Relaxed structures: GaAlS2Se

Films of GaAlS2Se with (010) faces were cut to different thicknesses. Each has the bulk's composition, and bare surfaces. Indices refer to the conventional cell of the ordered crystal (Cm). The in-plane lattice was held at the bulk's, and all atoms relaxed.

GaAlS2Se (Cm), relaxed in HSE06:
{"group": "Cm", "cell": {"a": 12.455, "b": 3.757, "c": 5.519, "beta": 115.05}, "sites": [["Al", "2a", 0.344, 0.5, 0.841], ["Ga", "2a", 0.1602, 0, 0.1466], ["S", "2a", 0.001, 0, 0.7608], ["S", "2a", 0.3314, 0, 0.0733], ["Se", "2a", 0.1635, 0.5, 0.4284]]}

GaAlS2Se (Cm), relaxed in r2SCAN+rVV10:
{"group": "Cm", "cell": {"a": 12.348, "b": 3.734, "c": 5.403, "beta": 115.07}, "sites": [["Al", "2a", 0.3448, 0.5, 0.8422], ["Ga", "2a", 0.1597, 0, 0.1443], ["S", "2a", 0.0003, 0, 0.749], ["S", "2a", 0.3352, 0, 0.0847], ["Se", "2a", 0.16, 0.5, 0.4298]]}

The (010) surface of GaAlS2Se (Cm), 5.6 Å film, relaxed in HSE06:
15
Lattice="11.285 -0.0087 0 -0.1123 5.5186 0 0 0 16.7256" pbc="T T F"
S 5.566 2.317 5.34
Se 9.035 0.957 6.203
S 2.128 1.207 6.398
Ga 3.814 2.543 6.649
Al 7.3 2.379 6.668
Al 1.84 0.178 8.363
Ga 9.699 0.305 8.363
S 7.314 3.767 8.363
Se 3.845 4.234 8.363
S -0.034 4.38 8.363
Al 7.3 2.379 10.058
Ga 3.814 2.543 10.077
S 2.128 1.207 10.327
Se 9.035 0.957 10.523
S 5.566 2.317 11.386

The (010) surface of GaAlS2Se (Cm), 5.6 Å film, relaxed in PBEsol:
15
Lattice="11.1488 0.0001 0 -0.1066 5.4032 0 0 0 16.7256" pbc="T T F"
S 5.504 2.191 5.41
Se 9.025 0.995 6.209
S 2.024 1.208 6.395
Al 7.273 2.394 6.684
Ga 3.743 2.492 6.689
Ga 9.485 0.123 8.363
Al 1.745 0.168 8.363
S 7.281 3.86 8.363
S -0.041 4.145 8.363
Se 3.818 4.213 8.363
Al 7.273 2.394 10.041
Ga 3.743 2.492 10.037
S 2.024 1.208 10.331
Se 9.025 0.995 10.516
S 5.504 2.191 11.316

The (010) surface of GaAlS2Se (Cm), 5.6 Å film, relaxed in r2SCAN:
15
Lattice="11.2586 0.0076 0 -0.1041 5.4761 0 0 0 16.7256" pbc="T T F"
S 5.551 2.247 5.389
Se 9.057 0.988 6.208
S 2.083 1.23 6.405
Al 7.31 2.392 6.679
Ga 3.792 2.528 6.67
Al 1.808 0.177 8.363
Ga 9.659 0.257 8.363
S 7.34 3.807 8.363
Se 3.845 4.235 8.363
S -0.026 4.294 8.363
Al 7.31 2.392 10.047
Ga 3.792 2.528 10.056
S 2.083 1.23 10.321
Se 9.057 0.988 10.518
S 5.551 2.247 11.336

The (010) surface of GaAlS2Se (Cm), 5.6 Å film, relaxed in r2SCAN+rVV10:
15
Lattice="11.186 0.0251 0 -0.0948 5.4023 0 0 0 16.7256" pbc="T T F"
S 5.522 2.188 5.426
Se 9.055 1.015 6.212
S 2.026 1.234 6.406
Al 7.298 2.399 6.679
Ga 3.752 2.504 6.681
Al 1.761 0.175 8.363
Ga 9.549 0.172 8.363
S 7.323 3.838 8.363
S -0.017 4.161 8.363
Se 3.834 4.213 8.363
Al 7.298 2.399 10.047
Ga 3.752 2.504 10.044
S 2.026 1.234 10.319
Se 9.055 1.015 10.514
S 5.522 2.188 11.3

The (010) surface of GaAlS2Se (Cm), 7.5 Å film, relaxed in HSE06:
20
Lattice="11.285 -0.0087 0 -0.1123 5.5186 0 0 0 18.5885" pbc="T T F"
S 5.74 1.9 5.876
S 1.866 1.222 6.015
Ga 3.702 2.338 6.463
Se 9.071 1.369 6.8
Al 7.027 2.234 7.666
Al 1.867 0.116 7.929
Se 3.774 4.246 7.902
Ga 9.558 0.075 8.649
S 7.593 4.177 8.831
S 0.136 4.358 8.884
S 5.834 1.594 9.705
S 2.007 1.422 9.758
Ga 3.859 2.838 9.94
Se 9.473 1.483 10.687
Al 7.453 2.871 10.66
Al 1.329 4.998 10.923
Se 3.372 4.133 11.788
Ga 9.288 5.093 12.126
S 7.452 3.977 12.573
S 0.041 4.663 12.713

The (010) surface of GaAlS2Se (Cm), 7.5 Å film, relaxed in PBEsol:
20
Lattice="11.1488 0.0001 0 -0.1066 5.4032 0 0 0 18.5885" pbc="T T F"
S 5.672 1.764 5.902
S 1.776 1.243 6.016
Ga 3.651 2.286 6.483
Se 9.029 1.393 6.809
Al 6.953 2.17 7.688
Al 1.824 0.123 7.925
Se 3.788 4.211 7.897
Ga 9.462 0.085 8.663
S 7.453 4.146 8.831
S 0.136 4.192 8.876
S 5.764 1.49 9.713
S 1.932 1.445 9.757
Ga 3.834 2.787 9.926
Se 9.415 1.509 10.692
Al 7.345 2.825 10.663
Al 1.326 4.871 10.901
Se 3.401 4.095 11.779
Ga 9.172 4.988 12.105
S 7.297 3.945 12.573
S 0.044 4.465 12.687

The (010) surface of GaAlS2Se (Cm), 7.5 Å film, relaxed in r2SCAN:
20
Lattice="11.2586 0.0076 0 -0.1041 5.4761 0 0 0 18.5885" pbc="T T F"
S 5.718 1.853 5.883
S 1.839 1.248 6.031
Ga 3.693 2.329 6.475
Se 9.078 1.379 6.796
Al 7.02 2.216 7.658
Al 1.854 0.126 7.935
Se 3.785 4.236 7.908
Ga 9.545 0.084 8.645
S 7.572 4.166 8.816
S 0.143 4.301 8.879
S 5.824 1.566 9.709
S 1.995 1.424 9.772
Ga 3.863 2.819 9.943
Se 9.467 1.502 10.68
Al 7.431 2.868 10.653
Al 1.339 4.95 10.931
Se 3.397 4.114 11.793
Ga 9.27 5.071 12.114
S 7.416 3.99 12.558
S 0.037 4.587 12.705

The (010) surface of GaAlS2Se (Cm), 7.5 Å film, relaxed in r2SCAN+rVV10:
20
Lattice="11.186 0.0251 0 -0.0948 5.4023 0 0 0 18.5885" pbc="T T F"
S 5.681 1.798 5.885
S 1.791 1.263 6.046
Ga 3.667 2.307 6.482
Se 9.06 1.393 6.792
Al 6.985 2.185 7.651
Al 1.829 0.13 7.942
Se 3.789 4.207 7.917
Ga 9.495 0.094 8.642
S 7.51 4.139 8.805
S 0.152 4.206 8.885
S 5.792 1.518 9.703
S 1.965 1.425 9.783
Ga 3.854 2.783 9.946
Al 7.374 2.844 10.646
Se 9.429 1.518 10.671
Al 1.344 4.873 10.938
Se 3.419 4.082 11.797
Ga 9.212 5.021 12.107
S 7.337 3.976 12.542
S 0.04 4.487 12.704

The (010) surface of GaAlS2Se (Cm), 9.3 Å film, relaxed in HSE06:
25
Lattice="11.285 -0.0087 0 -0.1123 5.5186 0 0 0 20.4513" pbc="T T F"
S 5.571 2.13 5.596
Se 9.144 1.181 6.211
S 1.986 1.258 6.43
Al 7.34 2.447 6.83
Ga 3.751 2.472 6.764
S -0.066 4.215 8.248
Ga 9.427 5.5 8.211
Al 1.76 0.056 8.286
Se 3.772 4.258 8.348
S 7.452 4.062 8.389
S 1.929 1.324 10.226
S 5.627 1.438 10.226
Se 9.422 1.385 10.226
Ga 3.782 2.719 10.226
Al 7.422 2.722 10.226
S 7.452 4.062 12.062
Se 3.772 4.258 12.104
Al 1.76 0.056 12.166
S -0.066 4.215 12.204
Ga 9.427 5.5 12.24
Al 7.34 2.447 13.621
Ga 3.751 2.472 13.687
S 1.986 1.258 14.021
Se 9.144 1.181 14.24
S 5.571 2.13 14.855

The (010) surface of GaAlS2Se (Cm), 9.3 Å film, relaxed in PBEsol:
25
Lattice="11.1488 0.0001 0 -0.1066 5.4032 0 0 0 20.4513" pbc="T T F"
S 5.498 1.91 5.698
Se 9.133 1.222 6.241
S 1.863 1.283 6.456
Ga 3.683 2.404 6.814
Al 7.265 2.38 6.894
Ga 9.331 5.39 8.233
Al 1.723 0.051 8.305
S -0.065 4.045 8.283
S 7.311 4.064 8.397
Se 3.783 4.229 8.35
S 1.858 1.356 10.226
S 5.576 1.365 10.226
Se 9.38 1.427 10.226
Ga 3.752 2.68 10.226
Al 7.341 2.703 10.226
Al 1.723 0.051 12.146
S 7.311 4.064 12.055
Se 3.783 4.229 12.101
S -0.065 4.045 12.168
Ga 9.331 5.39 12.218
Ga 3.683 2.404 13.637
Al 7.265 2.38 13.557
S 1.863 1.283 13.995
Se 9.133 1.222 14.211
S 5.498 1.91 14.753

The (010) surface of GaAlS2Se (Cm), 9.3 Å film, relaxed in r2SCAN:
25
Lattice="11.2586 0.0076 0 -0.1041 5.4761 0 0 0 20.4513" pbc="T T F"
S 5.555 2.045 5.642
Se 9.162 1.206 6.222
S 1.952 1.275 6.438
Al 7.335 2.436 6.84
Ga 3.735 2.45 6.781
Ga 9.419 5.469 8.218
Al 1.748 0.06 8.29
S -0.058 4.16 8.259
Se 3.779 4.247 8.347
S 7.429 4.066 8.387
S 1.911 1.339 10.226
S 5.621 1.425 10.226
Se 9.417 1.405 10.226
Ga 3.78 2.708 10.226
Al 7.407 2.726 10.226
S 7.429 4.066 12.064
Se 3.779 4.247 12.105
Al 1.748 0.06 12.162
S -0.058 4.16 12.193
Ga 9.419 5.469 12.233
Al 7.335 2.436 13.611
Ga 3.735 2.45 13.67
S 1.952 1.275 14.013
Se 9.162 1.206 14.23
S 5.555 2.045 14.809

The (010) surface of GaAlS2Se (Cm), 9.3 Å film, relaxed in r2SCAN+rVV10:
25
Lattice="11.186 0.0251 0 -0.0948 5.4023 0 0 0 20.4513" pbc="T T F"
S 5.521 1.944 5.686
Se 9.156 1.23 6.233
S 1.895 1.283 6.447
Ga 3.702 2.416 6.796
Al 7.301 2.411 6.853
Ga 9.374 5.408 8.228
Al 1.725 0.064 8.297
S -0.047 4.063 8.284
Se 3.782 4.22 8.347
S 7.364 4.056 8.387
S 1.879 1.352 10.226
S 5.594 1.392 10.226
Se 9.382 1.427 10.226
Ga 3.765 2.686 10.226
Al 7.359 2.717 10.226
S 7.364 4.056 12.065
Se 3.782 4.22 12.105
Al 1.725 0.064 12.154
S -0.047 4.063 12.167
Ga 9.374 5.408 12.223
Al 7.301 2.411 13.598
Ga 3.702 2.416 13.655
S 1.895 1.283 14.004
Se 9.156 1.23 14.219
S 5.521 1.944 14.765

The (010) surface of GaAlS2Se (Cm), 11.2 Å film, relaxed in HSE06:
30
Lattice="11.285 -0.0087 0 -0.1123 5.5186 0 0 0 22.3141" pbc="T T F"
S 5.582 1.983 5.809
S 1.753 1.26 6.242
Se 8.906 1.364 6.606
Ga 3.595 2.364 6.554
Al 6.938 2.237 7.555
Se 3.72 4.252 8.049
Al 1.733 0.031 8.086
Ga 9.411 5.467 8.322
S -0.056 4.214 8.477
S 7.512 4.16 8.73
S 5.888 1.541 9.675
S 2.067 1.346 9.974
Ga 3.924 2.773 9.961
Se 9.626 1.412 10.422
Al 7.636 2.784 10.491
Al 2.05 0.029 11.823
Se 3.928 4.175 11.892
S 7.654 4.101 12.34
Ga 9.623 0.01 12.353
S 0.189 4.305 12.639
S 1.926 1.405 13.584
S 5.643 1.451 13.837
Ga 3.824 2.712 13.992
Al 7.319 2.786 14.228
Se 9.419 1.489 14.265
Al 1.24 5 14.759
Se 3.208 4.128 15.708
Ga 9.182 5.119 15.76
S 7.339 4.015 16.072
S 11.168 4.738 16.505

The (010) surface of GaAlS2Se (Cm), 11.2 Å film, relaxed in PBEsol:
30
Lattice="11.1488 0.0001 0 -0.1066 5.4032 0 0 0 22.3141" pbc="T T F"
S 5.511 1.803 5.871
S 1.647 1.281 6.258
Se 8.87 1.378 6.644
Ga 3.536 2.301 6.586
Al 6.865 2.158 7.607
Se 3.741 4.224 8.031
Al 1.704 0.033 8.095
Ga 9.318 5.354 8.373
S -0.039 4.057 8.55
S 7.375 4.12 8.76
S 5.815 1.445 9.712
Ga 3.894 2.739 9.949
S 1.989 1.393 9.959
Se 9.568 1.445 10.437
Al 7.527 2.741 10.531
Al 2.006 0.039 11.784
Se 3.94 4.147 11.877
Ga 9.522 0.038 12.365
S 7.51 4.094 12.356
S 0.188 4.146 12.602
S 1.854 1.419 13.554
S 5.589 1.356 13.765
Ga 3.797 2.653 13.941
Al 7.226 2.735 14.219
Se 9.369 1.522 14.283
Al 1.237 4.859 14.707
Se 3.242 4.08 15.67
Ga 9.057 5.002 15.728
S 7.168 3.983 16.056
S 11.032 4.505 16.443

The (010) surface of GaAlS2Se (Cm), 11.2 Å film, relaxed in r2SCAN:
30
Lattice="11.2586 0.0076 0 -0.1041 5.4761 0 0 0 22.3141" pbc="T T F"
S 5.558 1.922 5.83
S 1.726 1.281 6.252
Se 8.911 1.365 6.608
Ga 3.582 2.354 6.566
Al 6.931 2.213 7.557
Se 3.733 4.246 8.049
Al 1.726 0.043 8.09
Ga 9.408 5.434 8.331
S -0.04 4.161 8.485
S 7.498 4.144 8.725
S 5.875 1.518 9.69
S 2.047 1.365 9.975
Ga 3.923 2.763 9.96
Se 9.617 1.428 10.426
Al 7.613 2.78 10.497
Al 2.036 0.038 11.817
Se 3.936 4.162 11.888
S 7.624 4.107 12.339
Ga 9.604 0.028 12.354
S 0.194 4.252 12.624
S 1.92 1.402 13.589
S 5.642 1.427 13.829
Ga 3.831 2.692 13.983
Al 7.303 2.784 14.224
Se 9.414 1.512 14.265
Al 1.25 4.947 14.757
Se 3.23 4.1 15.707
Ga 9.159 5.095 15.749
S 7.303 4.023 16.062
S 11.135 4.664 16.484

The (010) surface of GaAlS2Se (Cm), 11.2 Å film, relaxed in r2SCAN+rVV10:
30
Lattice="11.186 0.0251 0 -0.0948 5.4023 0 0 0 22.3141" pbc="T T F"
S 5.52 1.849 5.851
S 1.676 1.292 6.266
Se 8.892 1.372 6.618
Ga 3.552 2.328 6.578
Al 6.895 2.174 7.567
Al 1.708 0.05 8.101
Se 3.742 4.222 8.051
Ga 9.367 5.368 8.349
S -0.018 4.07 8.526
S 7.437 4.113 8.729
S 5.839 1.474 9.704
S 2.01 1.384 9.977
Ga 3.908 2.737 9.961
Se 9.578 1.447 10.43
Al 7.555 2.759 10.509
Al 2.01 0.046 11.805
Se 3.938 4.136 11.884
S 7.556 4.098 12.337
Ga 9.549 0.049 12.353
S 0.199 4.163 12.61
S 1.892 1.399 13.585
S 5.622 1.381 13.788
Ga 3.822 2.654 13.965
Al 7.254 2.763 14.213
Se 9.382 1.533 14.263
Al 1.255 4.863 14.747
Se 3.251 4.061 15.697
Ga 9.097 5.042 15.736
S 7.221 4.006 16.048
S 11.065 4.563 16.464
